Relaxed structures: Sc5AlN6

Films of Sc5AlN6 with (100) faces were cut to different thicknesses. Each has the bulk's composition, and bare surfaces. Indices refer to the conventional cell of the ordered crystal (C2/m). On the cubic axes of the simpler crystal in which Al and Sc aren't told apart, (100) is of the type {110}. The in-plane lattice was held at the bulk's, and all atoms relaxed.

The (100) surface of Sc5AlN6 (C2/m), 14.2 Å film, relaxed in PBE (VASP):
36
Lattice="6.2933 0 0 0 4.4808 0 0 0 25.5781" pbc="T T F"
Sc 3.18 0 6.617
Sc 6.253 0 6.62
N 3.225 2.24 6.638
N 6.21 2.24 6.638
Al 4.719 2.24 7.937
N 1.573 0 7.967
N 4.712 0 8.026
Sc 1.572 2.24 7.972
N 3.168 2.24 9.644
N 6.25 2.24 9.631
Sc 3.157 0 9.679
Sc 6.27 0 9.681
N 1.521 0 11.238
Sc 1.546 2.24 11.201
Sc 4.725 2.24 11.212
N 4.757 0 11.253
Sc 3.134 0 12.789
Al 6.281 0 12.789
N 3.134 2.24 12.789
N 6.281 2.24 12.789
N 1.511 0 14.325
N 4.747 0 14.34
Sc 1.543 2.24 14.367
Sc 4.722 2.24 14.377
Sc 3.111 0 15.899
Sc 6.291 0 15.897
N 0.018 2.24 15.947
N 3.1 2.24 15.935
N 1.556 0 17.552
N 4.695 0 17.611
Al 1.549 2.24 17.641
Sc 4.696 2.24 17.606
N 0.058 2.24 18.941
N 3.043 2.24 18.94
Sc 0.015 0 18.958
Sc 3.089 0 18.961
